Crystal record: Zr4Pd4LiAg3 (Imm2)

This crystal was modelled from ZrPdAg (I4mm) by replacing 25% of the Ag by Li in an ordered pattern.

How was it computed?
Structure relaxed by r2SCAN in a DFT program. Relaxed separately: the hybrid HSE06, PBEsol and the machine-learned potential PET-OMat-S.

Computing times, on virtual CPUs of a shared AMD EPYC server
Method | k-points | One run
r2SCAN | 7×7×7 | 3.7 min on 1 CPU
PBEsol | 7×7×7 | 2.1 min on 1 CPU
r2SCAN+SOC | 7×7×7 | 3.1 min on 4 CPUs
HSE06 | 7×7×7 | 88 s on 16 CPUs
PET-OMat-S | n/a | under 1 s on 1 CPU
One run is the wall time to compute the 12-atom cell from scratch, at fixed geometry with those k-points, plus any analysis of its bands, orbitals and charges, which differs between methods.

HSE06 tends to make a metal's bands too wide and its moments too large, so a GGA is often nearer to measurement. The density of states is a broadened average over interpolated bands, and can be 20% or more from the value at the Fermi level itself.

What does the calculation predict?
Formation energy (eV/atom): r2SCAN gives −0.443, HSE06 gives −0.517, PBEsol gives −0.450, PET-OMat-S gives −0.442
Volume per atom (Å³): r2SCAN gives 17.80, HSE06 gives 17.77, PBEsol gives 17.34, PET-OMat-S gives 18.10
Bulk modulus (GPa): PET-OMat-S gives 111
Density of states within 0.4 eV of E_F (states/eV per atom): r2SCAN gives 0.45, HSE06 gives 0.34, PBEsol gives 0.52

It has no band gap in r2SCAN. It has none in HSE06 either.

What is known of its stability?
At 0 K, r2SCAN finds no imaginary vibration at the zone centre, though PBEsol finds a vibration that is very soft or unstable.

Where are the atoms?
The crystal is orthorhombic, Imm2 (No. 44), with a = 4.941 Å, b = 9.877 Å, c = 8.753 Å. Its sites are Zr 4d (0, 0.249, 0.003), 2a (0, 0, 0.500), 2b (0, 1/2, 0.496); Pd 4d (0, 0.258, 0.659), 2b (0, 1/2, 0.144), 2a (0, 0, 0.157); Li 2b (1/2, 0, 0.313); Ag 4d (0, 0.247, 0.327), 2a (0, 0, 0.823).